Relaxed structures: GeS2

In GeS2, one Ge atom in 8 was replaced by W or Re. All runs used one cell of 24 atoms, in which the atoms and the lattice relaxed.

GeS2 (P42/nmc), relaxed in vdW-DF-cx (SIESTA):
{"group": "P4_2/nmc", "origin": 2, "cell": {"a": 3.522, "c": 10.814}, "sites": [["Ge", "2a", 0.25, 0.75, 0.25], ["S", "4d", 0.25, 0.25, 0.1156]]}

W substituting for Ge in GeS2 (P42/nmc), 1 in 8, relaxed in r2SCAN+D3(BJ) (our DFT code):
{"group": "I-4m2", "cell": {"a": 7.046, "c": 21.737}, "sites": [["Ge", "2b", 0, 0, 0.5], ["Ge", "4f", 0, 0.5, 0.5029], ["Ge", "8h", 0.2498, 0.2502, 0.25], ["S", "8i", 0, 0.2455, 0.5659], ["S", "8i", 0, 0.2488, 0.0621], ["S", "8i", 0, 0.2499, 0.814], ["S", "8i", 0, 0.25, 0.3141], ["W", "2a", 0, 0, 0]]}

W substituting for Ge in GeS2 (P42/nmc), 1 in 8, relaxed in rVV10 (our DFT code):
{"group": "I-4m2", "cell": {"a": 7.183, "c": 21.527}, "sites": [["Ge", "2b", 0, 0, 0.5], ["Ge", "4f", 0, 0.5, 0.5034], ["Ge", "8h", 0.2498, 0.2502, 0.25], ["S", "8i", 0, 0.2443, 0.5685], ["S", "8i", 0, 0.2454, 0.0638], ["S", "8i", 0, 0.2499, 0.3162], ["S", "8i", 0, 0.25, 0.816], ["W", "2a", 0, 0, 0]]}

W substituting for Ge in GeS2 (P42/nmc), 1 in 8, relaxed in vdW-DF-cx (SIESTA):
{"group": "I-4m2", "cell": {"a": 7.133, "c": 21.426}, "sites": [["Ge", "2b", 0, 0, 0.5], ["Ge", "4f", 0, 0.5, 0.5037], ["Ge", "8h", 0.2497, 0.2503, 0.25], ["S", "8i", 0, 0.2443, 0.5698], ["S", "8i", 0, 0.2444, 0.0642], ["S", "8i", 0, 0.2498, 0.8172], ["S", "8i", 0, 0.2501, 0.3174], ["W", "2a", 0, 0, 0]]}

Re substituting for Ge in GeS2 (P42/nmc), 1 in 8, spin-polarized, relaxed in r2SCAN+D3(BJ) (our DFT code):
{"group": "I-4m2", "cell": {"a": 7.015, "c": 21.746}, "sites": [["Ge", "2b", 0, 0, 0.5], ["Ge", "4f", 0, 0.5, 0.5015], ["Ge", "8h", 0.2498, 0.2502, 0.25], ["Re", "2a", 0, 0, 0], ["S", "8i", 0, 0.2467, 0.0627], ["S", "8i", 0, 0.2472, 0.5653], ["S", "8i", 0, 0.2499, 0.8141], ["S", "8i", 0, 0.2501, 0.3143]]}

Re substituting for Ge in GeS2 (P42/nmc), 1 in 8, spin-polarized, relaxed in rVV10 (our DFT code) (doubtful):
{"group": "I-4m2", "cell": {"a": 7.187, "c": 21.458}, "sites": [["Ge", "2b", 0, 0, 0.5], ["Ge", "4f", 0, 0.5, 0.5029], ["Ge", "8h", 0.2497, 0.2503, 0.25], ["Re", "2a", 0, 0, 0], ["S", "8i", 0, 0.2377, 0.0647], ["S", "8i", 0, 0.244, 0.5684], ["S", "8i", 0, 0.2493, 0.3166], ["S", "8i", 0, 0.2504, 0.8161]]}

Re substituting for Ge in GeS2 (P42/nmc), 1 in 8, spin-polarized, relaxed in vdW-DF-cx (SIESTA) (doubtful):
{"group": "I-4m2", "cell": {"a": 7.122, "c": 21.344}, "sites": [["Ge", "2b", 0, 0, 0.5], ["Ge", "4f", 0, 0.5, 0.5016], ["Ge", "8h", 0.2496, 0.2504, 0.25], ["Re", "2a", 0, 0, 0], ["S", "8i", 0, 0.2352, 0.0659], ["S", "8i", 0, 0.2451, 0.5694], ["S", "8i", 0, 0.2496, 0.318], ["S", "8i", 0, 0.25, 0.8174]]}
